Crystal record: PtAu2Ag4 (Cmmm)

PtAu2Ag4 was built from PtAu2Cu4 (Cmmm) by replacing Cu by Ag.

Structure relaxed by PBEsol in the program VASP. Relaxed separately: the machine-learned potential MACE-MPA-0 and r2SCAN (VASP).

Computing times, on virtual CPUs of a shared Intel Xeon server
Method | k-points | One run
PBEsol (VASP) | 14×11×11 | 1.6 min on 8 CPUs
r2SCAN (VASP) | 14×11×11 | 3.5 min on 16 CPUs
MS1 (VASP) | 14×11×11 | 3.6 min on 16 CPUs
MACE-MPA-0 | n/a | under 1 s on 1 CPU
One run is the wall time to compute the 7-atom cell from scratch, at fixed geometry with those k-points, plus any analysis of its bands, orbitals and charges, which differs between methods.

The cell's proportions changed by 25% as it relaxed. A machine-learned potential finds that this structure, once disturbed, distorts and gains at least 31 meV per atom. The density of states is a broadened average over interpolated bands, and can be 20% or more from the value at the Fermi level itself.

The crystal is orthorhombic (Cmmm). Its primitive cell in fractional coordinates:
a, b, c = 2.778, 4.212, 10.199 Å; α, β, γ = 78.08°, 90°, 90°
Ag 0 0.8584 0.2832
Ag 0 0.1416 0.7168
Ag 0.5 0.5682 0.8636
Ag 0.5 0.4318 0.1364
Pt 0 0 0
Au 0.5 0.7074 0.5851
Au 0.5 0.2926 0.4149

At 0 K, MACE-MPA-0 finds a vibration that is very soft or unstable.

Property | PBEsol | MACE-MPA-0 | r2SCAN
Formation energy (eV/atom) | 0.019 | 0.008 | −0.015
Volume per atom (Å³) | 16.68 | 17.89 | 17.32
Density of states at E_F (states/eV per atom) | 0.30 | n/a | 0.28

It has no band gap in PBEsol.